Cubic Ta2Ni21B6 from first principles

The starting structure is Materials Project mp-1192512.

Method
VASP relaxed the atoms and the lattice in PBE, with PBE PAW potentials (B, Ni_pv, Ta_pv), a 520 eV cutoff, Gaussian smearing of 0.1 eV and 5×5×5 k-points along the computed cell's own vectors. The spins are collinear and spin–orbit coupling is left out, so no moment has an orbital part. An atom's moment is the part within a sphere round it, so the atoms' moments needn't add up to the cell's.

Computing times, on virtual CPUs of a shared Intel Xeon server
Method | k-points | Work | Runs | Total CPU time
PBE (VASP) | 5×5×5 | 1 cell of 29 atoms, relaxed | 2 | 2 h
A total includes any relaxation, mostly from another method's geometry, and further runs for band edges, spin states, other properties or references, whose cells and meshes can differ.

The PBE formation energy is against the pure elements, each relaxed by the same method, and has no fitted corrections. In a test on known compounds, such values lay typically 0.05 eV per atom from measured enthalpies, and over 0.18 in one case of ten. It doesn't show whether the crystal is stable against other compounds.

Structure
The crystal is cubic (Fm-3m). Its 29-atom cell in extended XYZ format, in Å:
29
Lattice="0 5.254 5.254 5.254 0 5.254 5.254 5.254 0" pbc="T T T"
B 5.254 5.254 7.695
B 5.254 2.813 5.254
B 2.813 5.254 5.254
B 5.254 5.254 2.813
B 5.254 7.695 5.254
B 7.695 5.254 5.254
Ni 0 0 0
Ni 4.038 4.038 6.47
Ni 4.038 6.47 4.038
Ni 6.47 4.038 4.038
Ni 6.47 6.47 6.47
Ni 6.47 6.47 4.038
Ni 6.47 4.038 6.47
Ni 4.038 6.47 6.47
Ni 4.038 4.038 4.038
Ni 1.789 1.789 0
Ni 1.789 5.254 3.465
Ni 5.254 1.789 3.465
Ni 1.789 3.465 5.254
Ni 1.789 0 1.789
Ni 5.254 3.465 1.789
Ni 3.465 1.789 5.254
Ni 3.465 5.254 1.789
Ni 0 1.789 1.789
Ni 3.465 3.465 0
Ni 3.465 0 3.465
Ni 0 3.465 3.465
Ta 7.881 7.881 7.881
Ta 2.627 2.627 2.627

Spin moments in μB, in the same order of atoms:
PBE: 0.00 0.00 0.00 0.00 0.00 0.00 0.00 0.00 0.00 0.00 0.00 0.00 0.00 0.00 0.00 0.00 0.00 0.00 0.00 0.00 0.00 0.00 0.00 0.00 0.00 0.00 0.00 0.00 0.00

Results
Property | Method and value
Net spin moment of the 29-atom cell | PBE gives 0.00 μB
Formation energy | PBE gives −0.333 eV/atom
Volume | PBE gives 10.00 Å³ per atom

In PBE the state given has no atom with a moment of 0.1 μB or more, and no gap or one of under 0.1 eV. Its spins started with sizes of 1.5 μB on Ni. The crystal was relaxed from a start with parallel spins. No antiparallel start was tried, and one might keep its moments. The relaxation kept the symmetry of the atoms and their starting spins. Any distortions of under 0.02 Å were then averaged out.